Monoclinic Sc2SeSF2 from first principles

Sc2SeSF2 was modelled from YSF (P4/nmm) by replacing Y by Sc, then making a 2 + 2 superlattice of S and Se (100) planes.

Structure relaxed by HSE06 in a DFT program. Also run on that structure: the hybrid HISS+SOC. Relaxed separately: r2SCAN and the machine-learned potential PET-MAD-S 1.6.

Computing times, on virtual CPUs of a shared Intel Xeon server
Method | k-points | One run
HSE06 | 8×4×4 | 2.9 min on 4 CPUs
r2SCAN | 8×4×4 | 2 min on 1 CPU
HISS+SOC | 5×3×3 | 14 min on 4 CPUs
PET-MAD-S 1.6 | n/a | under 1 s on 1 CPU
One run is the wall time to compute the 12-atom cell from scratch, at fixed geometry with those k-points, plus any analysis of its bands, orbitals and charges, which differs between methods. Semilocal runs correct the energies, forces and stresses of HISS+SOC for a coarse k-mesh, and a single run's time leaves them out.

The formation energy's elemental references include the S8 molecule. HISS is a doubly range-separated hybrid on PBE, with exact exchange only at middle range.

Property | HSE06 | r2SCAN | HISS+SOC | PET-MAD-S 1.6
Band gap (eV) | 1.33 | 0.89 | 1.68 | n/a
Formation energy (eV/atom) | −2.840 | −2.937 | n/a | −2.946
Volume per atom (Å³) | 14.40 | 14.47 | n/a | 14.51
Bulk modulus (GPa) | n/a | n/a | n/a | 109
Harmonic-mean electron mass (m_e) | 0.439 | 0.509 | 0.429 | n/a
Harmonic-mean hole mass (m_e) | n/a | 0.50 | 0.46 | n/a

In HSE06 the gap is direct in this ordered cell. PBEsol in a DFT program disagrees on the band gap, giving 0.35 eV.

At 0 K, PET-MAD-S 1.6 finds no imaginary vibration in a supercell of 48 atoms.

{"space_group": "P21/m (No. 11)", "abc_angstrom": [6.712, 3.579, 7.196], "angles": [90, 90.07, 90], "sites": [["F", "2e", 0.0022, 0.25, 0.3769], ["F", "2e", 0.0039, 0.75, 0.1265], ["Se", "2e", 0.6357, 0.25, 0.1275], ["S", "2e", 0.3592, 0.75, 0.3768], ["Sc", "2e", 0.2147, 0.25, 0.1316], ["Sc", "2e", 0.2243, 0.25, 0.6163]]}